Relaxed structures: YB6

Biaxial strain was applied to YB6 in the (001) plane. Positive strain is tensile. The atoms and the rest of the lattice relaxed, so that the only stress is the imposed one.

YB6 (Pm-3m), +1.5% biaxial strain in the (001) plane, relaxed in r2SCAN:
{"group": "P4/mmm", "cell": {"a": 4.151, "c": 4.082}, "sites": [["B", "2h", 0.5, 0.5, 0.1993], ["B", "4o", 0.1993, 0.5, 0.5], ["Y", "1a", 0, 0, 0]]}

YB6 (Pm-3m), +1.5% biaxial strain in the (001) plane, relaxed in PBEsol:
{"group": "P4/mmm", "cell": {"a": 4.137, "c": 4.068}, "sites": [["B", "2h", 0.5, 0.5, 0.1992], ["B", "4o", 0.1991, 0.5, 0.5], ["Y", "1a", 0, 0, 0]]}

YB6 (Pm-3m), +3% biaxial strain in the (001) plane, relaxed in r2SCAN:
{"group": "P4/mmm", "cell": {"a": 4.212, "c": 4.075}, "sites": [["B", "2h", 0.5, 0.5, 0.1997], ["B", "4o", 0.1997, 0.5, 0.5], ["Y", "1a", 0, 0, 0]]}

YB6 (Pm-3m), +3% biaxial strain in the (001) plane, relaxed in PBEsol:
{"group": "P4/mmm", "cell": {"a": 4.198, "c": 4.06}, "sites": [["B", "2h", 0.5, 0.5, 0.1996], ["B", "4o", 0.1995, 0.5, 0.5], ["Y", "1a", 0, 0, 0]]}

YB6 (Pm-3m), +4.5% biaxial strain in the (001) plane, relaxed in r2SCAN:
{"group": "P4/mmm", "cell": {"a": 4.273, "c": 4.068}, "sites": [["B", "2h", 0.5, 0.5, 0.2], ["B", "4o", 0.2003, 0.5, 0.5], ["Y", "1a", 0, 0, 0]]}

YB6 (Pm-3m), +4.5% biaxial strain in the (001) plane, relaxed in PBEsol:
{"group": "P4/mmm", "cell": {"a": 4.259, "c": 4.052}, "sites": [["B", "2h", 0.5, 0.5, 0.2001], ["B", "4o", 0.2, 0.5, 0.5], ["Y", "1a", 0, 0, 0]]}

YB6 (Pm-3m), +4.5% biaxial strain in the (001) plane, other dimensions held, relaxed in r2SCAN:
{"group": "P4/mmm", "cell": {"a": 4.273, "c": 4.089}, "sites": [["B", "2h", 0.5, 0.5, 0.2], ["B", "4o", 0.2004, 0.5, 0.5], ["Y", "1a", 0, 0, 0]]}

YB6 (Pm-3m), +4.5% biaxial strain in the (001) plane, other dimensions held, relaxed in PBEsol:
{"group": "P4/mmm", "cell": {"a": 4.259, "c": 4.076}, "sites": [["B", "2h", 0.5, 0.5, 0.2001], ["B", "4o", 0.2001, 0.5, 0.5], ["Y", "1a", 0, 0, 0]]}
